Computed properties of LaAg2AlIn (P4/mmm)

This crystal was modelled from LaAg2Al2 (I4/mmm) by making a 2 + 2 superlattice of Al and In (001) planes (on the ordered crystal's own axes).

We optimised the atoms and lattice with plane-wave r2SCAN in VASP, keeping the symmetry. For comparison we relaxed it with PBEsol (VASP) and the machine-learned potential PET-OMat-S.

Computing times, on virtual CPUs of a shared Intel Xeon server
Method | k-points | One run
r2SCAN (VASP) | 7×7×3 | 72 s on 6 CPUs
PBEsol (VASP) | 7×7×3 | 2.8 min on 1 CPU
LAK (VASP) | 7×7×3 | 13 min on 2 CPUs
PET-OMat-S | n/a | under 1 s on 1 CPU
One run is the wall time to compute the 10-atom cell from scratch, at fixed geometry with those k-points, plus any analysis of its bands, orbitals and charges, which differs between methods.

The density of states is a broadened average over interpolated bands, and can be 20% or more from the value at the Fermi level itself. The k-mesh alone can make changes of about 3% in the density of states, so its trend here is hardly resolved.

data_LaAg2AlIn
_symmetry_space_group_name_H-M 'P4/mmm'
_symmetry_Int_Tables_number 123
_cell_length_a 4.613
_cell_length_b 4.613
_cell_length_c 10.852
_cell_angle_alpha 90
_cell_angle_beta 90
_cell_angle_gamma 90
loop_
_atom_site_label
_atom_site_fract_x
_atom_site_fract_y
_atom_site_fract_z
In1 0 0 0.373
Al1 0.5 0.5 0.119
Ag1 0 0.5 0.2344
La1 0 0 0
La2 0.5 0.5 0.5

Formation energy (eV/atom): r2SCAN gives −0.375, PBEsol gives −0.334, PET-OMat-S gives −0.328
Volume per atom (Å³): r2SCAN gives 23.09, PBEsol gives 22.37, PET-OMat-S gives 23.47
Bulk modulus (GPa): PET-OMat-S gives 66
Density of states within 0.4 eV of E_F (states/eV per atom): r2SCAN gives 0.58, PBEsol gives 0.63

It has no band gap in r2SCAN.

At 0 K, PET-OMat-S finds no imaginary vibration in a supercell of 40 atoms.